Relaxed structures: LaCoGe2Si

In LaCoGe2Si, a fraction x of the Ge atoms was replaced by Pb. Every composition used one cell of 10 atoms with 4 of these sites, and the atoms and the lattice relaxed.

LaCoGe2Si (Fmm2), relaxed in r2SCAN (our DFT code):
{"group": "Fmm2", "cell": {"a": 6.087, "b": 6.093, "c": 9.688}, "sites": [["Co", "4a", 0, 0, 0.3499], ["Ge", "8b", 0.25, 0.25, 0.248], ["La", "4a", 0, 0, 0.006], ["Si", "4a", 0, 0, 0.5786]]}

LaCoGe2Si (Fmm2), relaxed in PBEsol (our DFT code):
{"group": "Fmm2", "cell": {"a": 6.03, "b": 6.034, "c": 9.634}, "sites": [["Co", "4a", 0, 0, 0.3499], ["Ge", "8b", 0.25, 0.25, 0.2482], ["La", "4a", 0, 0, 0.0057], ["Si", "4a", 0, 0, 0.5785]]}

LaCoGe2Si (Fmm2), relaxed in AM05 (VASP):
{"group": "Fmm2", "cell": {"a": 6.022, "b": 6.025, "c": 9.639}, "sites": [["Co", "4a", 0, 0, 0.35], ["Ge", "8b", 0.25, 0.25, 0.2482], ["La", "4a", 0, 0, 0.0057], ["Si", "4a", 0, 0, 0.5784]]}

LaCoGe2Si (Fmm2), relaxed in r2SCAN+rVV10 (our DFT code):
{"group": "Fmm2", "cell": {"a": 6.066, "b": 6.073, "c": 9.655}, "sites": [["Co", "4a", 0, 0, 0.3501], ["Ge", "8b", 0.25, 0.25, 0.2479], ["La", "4a", 0, 0, 0.0055], ["Si", "4a", 0, 0, 0.5789]]}

LaCoGe2Si (Fmm2), relaxed in mBEEF (VASP):
{"group": "Fmm2", "cell": {"a": 6.014, "b": 6.027, "c": 9.645}, "sites": [["Co", "4a", 0, 0, 0.3498], ["Ge", "8b", 0.25, 0.25, 0.2475], ["La", "4a", 0, 0, 0.0068], ["Si", "4a", 0, 0, 0.5789]]}

La2Co2PbGe3Si2 (C2), relaxed in PBEsol (our DFT code):
{"group": "C2", "cell": {"a": 6.166, "b": 9.83, "c": 6.18, "beta": 91.96}, "sites": [["Co", "4c", 0.2343, 0.1006, 0.7661], ["Ge", "2a", 0, 0.5005, 0], ["Ge", "2a", 0, 0.9943, 0], ["Ge", "2b", 0, 0.9992, 0.5], ["La", "4c", 0.245, 0.2586, 0.2408], ["Pb", "2b", 0, 0.5034, 0.5], ["Si", "4c", 0.2417, 0.8225, 0.2458]]}

La2Co2PbGe3Si2 (C2), relaxed in HSE06 (our DFT code):
{"group": "C2", "cell": {"a": 6.188, "b": 9.858, "c": 6.208, "beta": 91.93}, "sites": [["Co", "4c", 0.2351, 0.0998, 0.7655], ["Ge", "2a", 0, 0.5013, 0], ["Ge", "2a", 0, 0.9952, 0], ["Ge", "2b", 0, 0, 0.5], ["La", "4c", 0.2456, 0.26, 0.241], ["Pb", "2b", 0, 0.5035, 0.5], ["Si", "4c", 0.2428, 0.8206, 0.2459]]}

LaCoPbGeSi (Imm2), relaxed in r2SCAN (our DFT code):
{"group": "Imm2", "cell": {"a": 4.314, "b": 4.673, "c": 10.225}, "sites": [["Co", "2a", 0, 0, 0.6488], ["Ge", "2b", 0, 0.5, 0.2455], ["La", "2a", 0, 0, 0.9861], ["Pb", "2b", 0, 0.5, 0.752], ["Si", "2a", 0, 0, 0.4371]]}

LaCoPbGeSi (started in Imm2), relaxed in PBEsol (our DFT code):
{"group": "C2", "cell": {"a": 6.294, "b": 10.134, "c": 4.282, "beta": 132.86}, "sites": [["Co", "2a", 0, 0.3517, 0], ["Ge", "2b", 0, 0.2532, 0.5], ["La", "2a", 0, 0.0126, 0], ["Pb", "2b", 0, 0.7484, 0.5], ["Si", "2a", 0, 0.5646, 0]]}

LaCoPbGeSi (started in Imm2), relaxed in AM05 (VASP):
{"group": "C2", "cell": {"a": 6.279, "b": 10.14, "c": 4.288, "beta": 133.04}, "sites": [["Co", "2a", 0, 0.3509, 0], ["Ge", "2b", 0, 0.2524, 0.5], ["La", "2a", 0, 0.0132, 0], ["Pb", "2b", 0, 0.7499, 0.5], ["Si", "2a", 0, 0.564, 0]]}

LaCoPbGeSi (Imm2), relaxed in r2SCAN+rVV10 (our DFT code):
{"group": "Imm2", "cell": {"a": 4.302, "b": 4.65, "c": 10.176}, "sites": [["Co", "2a", 0, 0, 0.6485], ["Ge", "2b", 0, 0.5, 0.246], ["La", "2a", 0, 0, 0.9869], ["Pb", "2b", 0, 0.5, 0.7519], ["Si", "2a", 0, 0, 0.4363]]}

LaCoPbGeSi (Imm2), relaxed in mBEEF (VASP):
{"group": "Imm2", "cell": {"a": 4.28, "b": 4.627, "c": 10.165}, "sites": [["Co", "2a", 0, 0, 0.3507], ["Ge", "2b", 0, 0.5, 0.7539], ["La", "2a", 0, 0, 0.0142], ["Pb", "2b", 0, 0.5, 0.2483], ["Si", "2a", 0, 0, 0.5633]]}

LaCoPbGeSi (started in Imm2), relaxed in HSE06 (our DFT code):
{"group": "C2", "cell": {"a": 6.321, "b": 10.155, "c": 4.302, "beta": 132.89}, "sites": [["Co", "2a", 0, 0.351, 0], ["Ge", "2b", 0, 0.2541, 0.5], ["La", "2a", 0, 0.0138, 0], ["Pb", "2b", 0, 0.7488, 0.5], ["Si", "2a", 0, 0.5627, 0]]}

La2Co2Pb3GeSi2 (C2), relaxed in PBEsol (our DFT code):
{"group": "C2", "cell": {"a": 6.419, "b": 10.236, "c": 6.438, "beta": 91.99}, "sites": [["Co", "4c", 0.2322, 0.1046, 0.732], ["Ge", "2b", 0, 0.9995, 0.5], ["La", "4c", 0.2482, 0.2612, 0.2626], ["Pb", "2a", 0, 0.5044, 0], ["Pb", "2a", 0, 0.998, 0], ["Pb", "2b", 0, 0.4989, 0.5], ["Si", "4c", 0.2465, 0.8142, 0.2529]]}

La2Co2Pb3GeSi2 (C2), relaxed in HSE06 (our DFT code):
{"group": "C2", "cell": {"a": 6.447, "b": 10.264, "c": 6.466, "beta": 92.01}, "sites": [["Co", "4c", 0.233, 0.1037, 0.7327], ["Ge", "2b", 0, 0.0011, 0.5], ["La", "4c", 0.2495, 0.2629, 0.2625], ["Pb", "2a", 0, 0.5046, 0], ["Pb", "2a", 0, 0.9987, 0], ["Pb", "2b", 0, 0.4994, 0.5], ["Si", "4c", 0.2481, 0.8119, 0.2522]]}

LaCoPb2Si (Fmm2), relaxed in r2SCAN (our DFT code):
{"group": "Fmm2", "cell": {"a": 6.6, "b": 6.602, "c": 10.549}, "sites": [["Co", "4a", 0, 0, 0.3584], ["La", "4a", 0, 0, 0.012], ["Pb", "8b", 0.25, 0.25, 0.2496], ["Si", "4a", 0, 0, 0.5608]]}

LaCoPb2Si (Fmm2), relaxed in PBEsol (our DFT code):
{"group": "Fmm2", "cell": {"a": 6.534, "b": 6.536, "c": 10.441}, "sites": [["Co", "4a", 0, 0, 0.3586], ["La", "4a", 0, 0, 0.0106], ["Pb", "8b", 0.25, 0.25, 0.2492], ["Si", "4a", 0, 0, 0.5628]]}

LaCoPb2Si (Fmm2), relaxed in r2SCAN+rVV10 (our DFT code):
{"group": "Fmm2", "cell": {"a": 6.57, "b": 6.572, "c": 10.489}, "sites": [["Co", "4a", 0, 0, 0.3585], ["La", "4a", 0, 0, 0.0113], ["Pb", "8b", 0.25, 0.25, 0.2495], ["Si", "4a", 0, 0, 0.5617]]}

LaCoPb2Si (Fmm2), relaxed in HSE06 (our DFT code):
{"group": "Fmm2", "cell": {"a": 6.565, "b": 6.566, "c": 10.462}, "sites": [["Co", "4a", 0, 0, 0.6421], ["La", "4a", 0, 0, 0.9879], ["Pb", "8b", 0.25, 0.25, 0.25], ["Si", "4a", 0, 0, 0.4396]]}
